Relaxed structures: Mn2Ru5RhGa4

Biaxial strain was applied to Mn2Ru5RhGa4 in the (010) plane. Positive strain is tensile. Indices refer to the conventional cell of the ordered crystal (Cm). The atoms and the rest of the lattice relaxed, so that the only stress is the imposed one.

Mn2Ru5RhGa4 (Cm), spin-polarized, not the ground state, relaxed in PBEsol:
{"group": "Cm", "cell": {"a": 8.399, "b": 5.979, "c": 6.622, "beta": 108.47}, "sites": [["Ga", "4b", 0.0815, 0.2502, 0.3264], ["Ga", "4b", 0.4187, 0.2504, 0.6741], ["Mn", "4b", 0.2506, 0.2479, 0.0025], ["Rh", "2a", 0.1664, 0.5, 0.6671], ["Ru", "2a", 0.0014, 0.5, 0.9998], ["Ru", "2a", 0.168, 0, 0.6693], ["Ru", "2a", 0.3311, 0, 0.3272], ["Ru", "2a", 0.333, 0.5, 0.3304], ["Ru", "2a", 0.4985, 0.5, 0.0001]]}

Mn2Ru5RhGa4 (Cm), +1% biaxial strain in the (010) plane, spin-polarized, not the ground state, relaxed in PBEsol:
{"group": "Cm", "cell": {"a": 8.483, "b": 5.923, "c": 6.688, "beta": 108.47}, "sites": [["Ga", "4b", 0.0815, 0.2501, 0.3266], ["Ga", "4b", 0.4187, 0.2503, 0.6741], ["Mn", "4b", 0.2507, 0.2482, 0.0027], ["Rh", "2a", 0.1665, 0.5, 0.6673], ["Ru", "2a", 0.0013, 0.5, 0.9999], ["Ru", "2a", 0.168, 0, 0.6695], ["Ru", "2a", 0.331, 0, 0.3266], ["Ru", "2a", 0.3329, 0.5, 0.3299], ["Ru", "2a", 0.4986, 0.5, 0.0001]]}

Mn2Ru5RhGa4 (Cm), +1% biaxial strain in the (010) plane, spin-polarized, not the ground state, relaxed in r2SCAN:
{"group": "Cm", "cell": {"a": 8.553, "b": 5.966, "c": 6.738, "beta": 108.48}, "sites": [["Ga", "4b", 0.0812, 0.2504, 0.3253], ["Ga", "4b", 0.4191, 0.2505, 0.6756], ["Mn", "4b", 0.2505, 0.2484, 0.0021], ["Rh", "2a", 0.1655, 0.5, 0.6635], ["Ru", "2a", 0.0008, 0.5, 0.9997], ["Ru", "2a", 0.1669, 0, 0.665], ["Ru", "2a", 0.3321, 0, 0.3317], ["Ru", "2a", 0.334, 0.5, 0.3336], ["Ru", "2a", 0.499, 0.5, 0.0003]]}

Mn2Ru5RhGa4 (Cm), +2% biaxial strain in the (010) plane, spin-polarized, not the ground state, relaxed in PBEsol:
{"group": "Cm", "cell": {"a": 8.567, "b": 5.871, "c": 6.754, "beta": 108.47}, "sites": [["Ga", "4b", 0.0815, 0.2501, 0.3267], ["Ga", "4b", 0.4187, 0.2503, 0.6741], ["Mn", "4b", 0.2507, 0.2484, 0.0027], ["Rh", "2a", 0.1666, 0.5, 0.6675], ["Ru", "2a", 0.0013, 0.5, 0.0001], ["Ru", "2a", 0.168, 0, 0.6697], ["Ru", "2a", 0.3308, 0, 0.3259], ["Ru", "2a", 0.3328, 0.5, 0.3294], ["Ru", "2a", 0.4988, 0.5, 0.0003]]}

Mn2Ru5RhGa4 (Cm), +2% biaxial strain in the (010) plane, spin-polarized, not the ground state, relaxed in r2SCAN:
{"group": "Cm", "cell": {"a": 8.638, "b": 5.918, "c": 6.805, "beta": 108.48}, "sites": [["Ga", "4b", 0.0812, 0.2504, 0.3252], ["Ga", "4b", 0.4192, 0.2505, 0.676], ["Mn", "4b", 0.2505, 0.2485, 0.0021], ["Rh", "2a", 0.1655, 0.5, 0.6631], ["Ru", "2a", 0.0008, 0.5, 0.9997], ["Ru", "2a", 0.1668, 0, 0.6646], ["Ru", "2a", 0.3321, 0, 0.332], ["Ru", "2a", 0.3341, 0.5, 0.3337], ["Ru", "2a", 0.499, 0.5, 0.0004]]}

Mn2Ru5RhGa4 (Cm), +3% biaxial strain in the (010) plane, spin-polarized, not the ground state, relaxed in PBEsol:
{"group": "Cm", "cell": {"a": 8.651, "b": 5.824, "c": 6.82, "beta": 108.47}, "sites": [["Ga", "4b", 0.0816, 0.2501, 0.3269], ["Ga", "4b", 0.4187, 0.2502, 0.6741], ["Mn", "4b", 0.2507, 0.2486, 0.0027], ["Rh", "2a", 0.1666, 0.5, 0.6677], ["Ru", "2a", 0.0012, 0.5, 0.0003], ["Ru", "2a", 0.168, 0, 0.67], ["Ru", "2a", 0.3305, 0, 0.3252], ["Ru", "2a", 0.3327, 0.5, 0.3288], ["Ru", "2a", 0.4989, 0.5, 0.0005]]}

Mn2Ru5RhGa4 (Cm), +3% biaxial strain in the (010) plane, spin-polarized, not the ground state, relaxed in r2SCAN:
{"group": "Cm", "cell": {"a": 8.723, "b": 5.873, "c": 6.871, "beta": 108.48}, "sites": [["Ga", "4b", 0.0812, 0.2504, 0.3251], ["Ga", "4b", 0.4193, 0.2505, 0.6764], ["Mn", "4b", 0.2504, 0.2488, 0.0019], ["Rh", "2a", 0.1653, 0.5, 0.6624], ["Ru", "2a", 0.0006, 0.5, 0.9997], ["Ru", "2a", 0.1666, 0, 0.6641], ["Ru", "2a", 0.3321, 0, 0.3325], ["Ru", "2a", 0.3344, 0.5, 0.3339], ["Ru", "2a", 0.4991, 0.5, 0.0006]]}

Mn2Ru5RhGa4 (Cm), +3% biaxial strain in the (010) plane, other dimensions held, spin-polarized, not the ground state, relaxed in PBEsol:
{"group": "Cm", "cell": {"a": 8.651, "b": 5.979, "c": 6.82, "beta": 108.47}, "sites": [["Ga", "4b", 0.0812, 0.2502, 0.3256], ["Ga", "4b", 0.4191, 0.2504, 0.6755], ["Mn", "4b", 0.2507, 0.2481, 0.0029], ["Rh", "2a", 0.1665, 0.5, 0.6674], ["Ru", "2a", 0.0012, 0.5, 0.0002], ["Ru", "2a", 0.168, 0, 0.6693], ["Ru", "2a", 0.3305, 0, 0.3256], ["Ru", "2a", 0.3328, 0.5, 0.3292], ["Ru", "2a", 0.4988, 0.5, 0.0004]]}

Mn2Ru5RhGa4 (Cm), +3% biaxial strain in the (010) plane, other dimensions held, spin-polarized, not the ground state, relaxed in r2SCAN:
{"group": "Cm", "cell": {"a": 8.723, "b": 6.019, "c": 6.871, "beta": 108.48}, "sites": [["Ga", "4b", 0.0809, 0.2506, 0.324], ["Ga", "4b", 0.4197, 0.2505, 0.6776], ["Mn", "4b", 0.2504, 0.2485, 0.002], ["Rh", "2a", 0.1651, 0.5, 0.6616], ["Ru", "2a", 0.0005, 0.5, 0.9998], ["Ru", "2a", 0.1665, 0, 0.663], ["Ru", "2a", 0.332, 0, 0.3332], ["Ru", "2a", 0.3347, 0.5, 0.3346], ["Ru", "2a", 0.4993, 0.5, 0.0007]]}
